Zn2VO4 (Fd-3m)

This crystal was modelled from Mg2VO4 (I41/amd) by replacing Mg by Zn.

Method
Structure relaxed by r2SCAN in the program VASP. Relaxed separately: PBEsol (VASP) and the machine-learned potential MACE-MPA-0.

Computing times, on virtual CPUs of a shared Intel Xeon server
Method | k-points | One run
r2SCAN (VASP) | 8×8×8 | not given
r2SCAN (GPAW) | 8×8×8 | 11 min on 8 CPUs
PBEsol (VASP) | 8×8×8 | not given
HSE06 (VASP) | 4×4×4 | not given
MACE-MPA-0 | n/a | under 1 s on 1 CPU
PBEsol+DMFT (w2dynamics) | 6×6×6 | not given
One run is the wall time to compute the 14-atom cell from scratch, at fixed geometry with those k-points, plus any analysis of its bands, orbitals and charges, which differs between methods. DMFT's k-points and times are for primitive cells, which can have fewer atoms, and one run covers its bands and all the iterations of its loop.

r2SCAN often misses the gap of magnetic compounds like this one. Bulk Zn2VO4 was computed with parallel spins. At its relaxed geometry under PBEsol, one antiparallel start ends about 50 meV per magnetic atom higher, and no other order was tried.

Properties
Property | Method and value
Formation energy (eV/atom) | r2SCAN gives −2.013, PBEsol gives −1.809
Spin moment per atom (μB) | r2SCAN gives 0.14, PBEsol gives 0.14
Volume per atom (Å³) | r2SCAN gives 10.57, PBEsol gives 10.52, MACE-MPA-0 gives 11.06
Bulk modulus (GPa) | MACE-MPA-0 gives 154

It has no band gap in r2SCAN. Dynamical mean-field theory (PBEsol+DMFT in w2dynamics; U = 5.8 eV and J = 0.64 eV on V d; a static U of 8 eV on O p) describes the paramagnet at 600 K. Such results depend on U and J, and a gap is typically 0.6 eV off. The paramagnet is an insulator, whose states are 78% V d just below the gap and 80% just above. It has a gap of about 0.3 eV and unscreened d moments of up to 1.0 μB.

Stability
At 0 K, MACE-MPA-0 finds no imaginary vibration at the zone centre.

Structure
The crystal is cubic (Fd-3m). Its primitive cell in extended XYZ format, in Å:
14
Lattice="-2.9686 2.9686 4.1983 2.9686 -2.9686 4.1983 2.9686 2.9686 -4.1983" pbc="T T T"
O 2.969 1.486 3.15
O 2.969 1.483 -1.051
O 1.483 2.969 1.051
O 4.455 0 1.048
O 2.969 -1.486 3.15
O 0 1.486 3.147
O 1.486 0 5.249
O 1.483 0 1.048
Zn 2.969 1.484 1.05
Zn 1.484 2.969 -1.05
Zn 0 1.484 5.248
Zn 1.484 0 3.149
V 0 0 0
V 0 2.969 2.099

V has 4 O at 1.82 Å; Zn has 6 O at 2.10 Å.